Crystal record: Ag2IrCuAl2 (F222)

This crystal was modelled from Ru2IrCuAl2 (F222; itself made from Al2Cu by substitution) by replacing Ru by Ag.

We optimised the atoms and lattice with plane-wave PBEsol, keeping the symmetry. For comparison we relaxed it with the hybrid HSE06.

Computing times, on virtual CPUs of a shared AMD EPYC server
Method | k-points | One run
PBEsol | 9×9×9 | 58 s on 1 CPU
r2SCAN+SOC | 9×9×9 | 82 s on 2 CPUs
HSE06 | 7×7×7 | 71 s on 4 CPUs
One run is the wall time to compute the 6-atom cell from scratch, at fixed geometry with those k-points, plus any analysis of its bands, orbitals and charges, which differs between methods.

A machine-learned potential finds that this structure, once disturbed, distorts and gains at least 13 meV per atom. The plasma energy is the unscreened one, from the bands' slopes on the Fermi surface, which was sampled on a fine grid of its own, and not on the k-mesh. It is not the plasmon's energy, which is shifted by transitions between bands. Among metals that have been measured, Drude fits to optical data mostly come within 10% of such values for simple and noble metals. They are up to about 40% lower for transition metals and their compounds, and lower still for strongly correlated ones. The mean over directions is a root mean square. Spin-orbit coupling can matter with Ir: in tests on metals with 5d elements, it lowered the plasma energy by 5% typically and 17% at most. The product ρλ of resistivity and mean free path follows from the Fermi surface alone, which was sampled on a fine grid of its own, and not on the k-mesh. It assumes one mean free path λ for all electrons, and gives neither ρ nor λ by itself. The smaller it is, the less resistivity a thin film's or wire's surfaces add. As a guide to real films it is rough: among metals that have been measured, fits to resistivity against thickness match it for some, and are larger for most, at times tenfold. The mean over directions is a harmonic one. Spin-orbit coupling can matter with Ir: in tests on W and Pt, it raised ρλ by 10 to 25%. HSE06 tends to make a metal's bands too wide and its moments too large, so a GGA is often nearer to measurement. A review of the runs doubts the volume per atom and formation energy from r2SCAN+SOC, as this method may have relaxed the cell to another structure than the given one.

Property | PBEsol | HSE06
Formation energy (eV/atom) | −0.137 | −0.215
Volume per atom (Å³) | 15.87 | 17.09
Drude plasma energy (mean over directions), in eV | 4.96 | n/a
Resistivity times mean free path, ρλ (mean over directions), in 10⁻¹⁶ Ω m² | 15.3 | n/a

It has no band gap in PBEsol. It has none in HSE06 either.

At 0 K, PBEsol finds almost no stiffness against one strain, though HSE06 finds no imaginary vibration at the zone centre.

The crystal is orthorhombic, F222 (No. 22), with a = 5.211 Å, b = 7.709 Å, c = 9.485 Å. Its sites are Al 8h (1/4, 1/4, 0.088); Cu 4a (0, 0, 0); Ag 8i (1/4, 0.068, 3/4); Ir 4b (0, 0, 1/2).